Computed properties of HfVTi2O8 (Cmm2)

This crystal was derived from HfWTi2O8 (Cmm2; itself made from TiO2 by substitution) by replacing W by V.

Method
Structure relaxed by PBEsol in the program VASP. Also run on that structure: MS2 (VASP). Relaxed separately: the machine-learned potential PET-OMat-S and PBE (our DFT code).

Computing times, on virtual CPUs of a shared Intel Xeon (Granite Rapids) server
Method | k-points | One run
PBEsol (VASP) | 7×7×5 | not given
PBE (our DFT code) | 7×7×5 | 69 s on 2 CPUs
MS2 (VASP) | 7×7×5 | not given
HSE06 (our DFT code) | 4×4×3 | 2.5 min on 4 CPUs
PET-OMat-S | n/a | under 1 s on 1 CPU
One run is the wall time to compute the 12-atom cell from scratch, at fixed geometry with those k-points, plus any analysis of its bands, orbitals and charges, which differs between methods.

The density of states is a broadened average over interpolated bands, and can be 20% or more from the value at the Fermi level itself. The orbitals' densities at the program's own Fermi level add up to more than the PBEsol density of states. Two such values in three are over 10% too low, and some by half. The spins were started parallel, and another order may lie lower.

Structure
data_HfVTi2O8
_symmetry_space_group_name_H-M 'Cmm2'
_symmetry_Int_Tables_number 35
_cell_length_a 6.51
_cell_length_b 6.576
_cell_length_c 5.991
_cell_angle_alpha 90
_cell_angle_beta 90
_cell_angle_gamma 90
loop_
_atom_site_label
_atom_site_fract_x
_atom_site_fract_y
_atom_site_fract_z
O1 0.2955 0 0.2374
O2 0 0.1947 0.0046
O3 0.3002 0 0.763
O4 0 0.1865 0.4961
Ti1 0 0.5 0.0009
Ti2 0 0 0.755
Hf1 0 0.5 0.4993
V1 0 0 0.2425

Properties
Band gap (eV): PBEsol gives 0.00, MS2 gives 0.69, PBE gives 0.00
Formation energy (eV/atom): PBEsol gives −3.046, PBE gives −2.903
Spin moment per atom (μB): PBEsol gives 0.08, MS2 gives 0.08, PBE gives 0.08
Volume per atom (Å³): PBEsol gives 10.69, PET-OMat-S gives 11.11, PBE gives 11.06
Density of states within 0.4 eV of E_F (states/eV per atom): PBEsol gives 0.28, PBE gives 0.28

It has no band gap in PBEsol, and the states at the Fermi level are mainly V d.

Stability
At 0 K, PET-OMat-S finds it unstable, with imaginary vibration at the zone centre (down to 78i cm⁻¹).